Relaxed structures: MoCo5

One point defect at a time was put into MoCo5: Mo vacancy; Co-on-Mo antisite. The perfect cell has 36 atoms. Its lattice was held, and the atoms relaxed.

MoCo5 (R-3c), spin-polarized, relaxed in r2SCAN:
{"group": "R-3c", "cell": {"a": 4.373, "c": 24.746}, "sites": [["Co", "12c", 0, 0, 0.1627], ["Co", "18e", 0, 0.3203, 0.25], ["Mo", "6b", 0, 0, 0]]}

MoCo5 (R-3c), spin-polarized, relaxed in PBEsol:
{"group": "R-3c", "cell": {"a": 4.333, "c": 24.269}, "sites": [["Co", "12c", 0, 0, 0.1641], ["Co", "18e", 0, 0.3231, 0.75], ["Mo", "6b", 0, 0, 0]]}

A neutral Mo vacancy in MoCo5 (R-3c), 36-atom cell, spin-polarized, relaxed in r2SCAN:
{"group": "P-1", "cell": {"a": 7.574, "b": 7.574, "c": 8.626, "alpha": 81.59, "beta": 72.98, "gamma": 60.0}, "sites": [["Co", "2i", 0.0053, 0.6787, 0.9903], ["Co", "2i", 0.1301, 0.5584, 0.2533], ["Co", "2i", 0.1381, 0.8967, 0.2429], ["Co", "2i", 0.1422, 0.2146, 0.2532], ["Co", "2i", 0.1661, 0.9991, 0.5006], ["Co", "2i", 0.1685, 0.3324, 0.4953], ["Co", "2i", 0.1828, 0.1158, 0.7571], ["Co", "2i", 0.1895, 0.4411, 0.7528], ["Co", "2i", 0.1972, 0.7823, 0.7572], ["Co", "2i", 0.3192, 0.6784, 0.0103], ["Co", "2i", 0.3222, 0.0008, 0.9905], ["Co", "2i", 0.466, 0.8939, 0.2477], ["Co", "2i", 0.4735, 0.229, 0.2534], ["Co", "2i", 0.4773, 0.5489, 0.2476], ["Co", "2i", 0.497, 0.3333, 0.5097], ["Mo", "1f", 0.5, 0, 0.5], ["Mo", "2i", 0.1698, 0.6649, 0.5005], ["Mo", "2i", 0.3302, 0.3327, 0.0086]]}

A neutral Mo vacancy in MoCo5 (R-3c), 36-atom cell, spin-polarized, relaxed in PBEsol:
{"group": "P-1", "cell": {"a": 7.505, "b": 7.505, "c": 8.468, "alpha": 72.82, "beta": 81.5, "gamma": 60.0}, "sites": [["Co", "2i", 0.0005, 0.6721, 0.0069], ["Co", "2i", 0.0013, 0.1645, 0.5023], ["Co", "2i", 0.1048, 0.0313, 0.2443], ["Co", "2i", 0.1083, 0.3585, 0.2486], ["Co", "2i", 0.1123, 0.7013, 0.2441], ["Co", "2i", 0.2153, 0.642, 0.7496], ["Co", "2i", 0.2183, 0.9762, 0.7563], ["Co", "2i", 0.2264, 0.2984, 0.7497], ["Co", "2i", 0.3237, 0.9982, 0.0074], ["Co", "2i", 0.3242, 0.6782, 0.9935], ["Co", "2i", 0.3318, 0.4989, 0.5037], ["Co", "2i", 0.3333, 0.1681, 0.4924], ["Co", "2i", 0.441, 0.3678, 0.2489], ["Co", "2i", 0.4416, 0.6899, 0.2507], ["Co", "2i", 0.451, 0.0252, 0.2486], ["Mo", "1g", 0, 0.5, 0.5], ["Mo", "2i", 0.3327, 0.8345, 0.5], ["Mo", "2i", 0.3339, 0.3337, 0.9966]]}

A neutral Co-on-Mo antisite in MoCo5 (R-3c), 36-atom cell, spin-polarized, relaxed in r2SCAN:
{"group": "P-1", "cell": {"a": 7.574, "b": 7.574, "c": 8.626, "alpha": 81.59, "beta": 72.98, "gamma": 60.0}, "sites": [["Co", "1a", 0, 0, 0], ["Co", "2i", 0.005, 0.6728, 0.9881], ["Co", "2i", 0.1299, 0.5588, 0.2511], ["Co", "2i", 0.1398, 0.8948, 0.2453], ["Co", "2i", 0.1433, 0.2141, 0.2513], ["Co", "2i", 0.1627, 0.0003, 0.5096], ["Co", "2i", 0.1692, 0.3329, 0.4906], ["Co", "2i", 0.1868, 0.1161, 0.7552], ["Co", "2i", 0.19, 0.4397, 0.7511], ["Co", "2i", 0.1981, 0.7789, 0.755], ["Co", "2i", 0.3233, 0.6735, 0.0121], ["Co", "2i", 0.33, 0.0005, 0.9884], ["Co", "2i", 0.4638, 0.8935, 0.2491], ["Co", "2i", 0.4745, 0.2283, 0.2512], ["Co", "2i", 0.4775, 0.547, 0.2489], ["Co", "2i", 0.4963, 0.3327, 0.5115], ["Mo", "1f", 0.5, 0, 0.5], ["Mo", "2i", 0.1697, 0.6656, 0.4999], ["Mo", "2i", 0.3325, 0.3329, 0.0019]]}

A neutral Co-on-Mo antisite in MoCo5 (R-3c), 36-atom cell, spin-polarized, relaxed in PBEsol:
{"group": "P-1", "cell": {"a": 7.505, "b": 7.505, "c": 8.468, "alpha": 72.82, "beta": 81.5, "gamma": 60.0}, "sites": [["Co", "1a", 0, 0, 0], ["Co", "2i", 0.0002, 0.6702, 0.007], ["Co", "2i", 0.001, 0.164, 0.5048], ["Co", "2i", 0.106, 0.0325, 0.2467], ["Co", "2i", 0.1083, 0.3579, 0.249], ["Co", "2i", 0.1146, 0.6974, 0.2465], ["Co", "2i", 0.2156, 0.6416, 0.7494], ["Co", "2i", 0.221, 0.9761, 0.7537], ["Co", "2i", 0.2265, 0.2989, 0.7495], ["Co", "2i", 0.327, 0.9979, 0.0073], ["Co", "2i", 0.3271, 0.6753, 0.9932], ["Co", "2i", 0.3322, 0.4985, 0.5049], ["Co", "2i", 0.3331, 0.1683, 0.4925], ["Co", "2i", 0.4406, 0.3678, 0.249], ["Co", "2i", 0.4423, 0.6897, 0.2507], ["Co", "2i", 0.4509, 0.0254, 0.249], ["Mo", "1g", 0, 0.5, 0.5], ["Mo", "2i", 0.3336, 0.3336, 0.998], ["Mo", "2i", 0.3337, 0.8336, 0.5001]]}
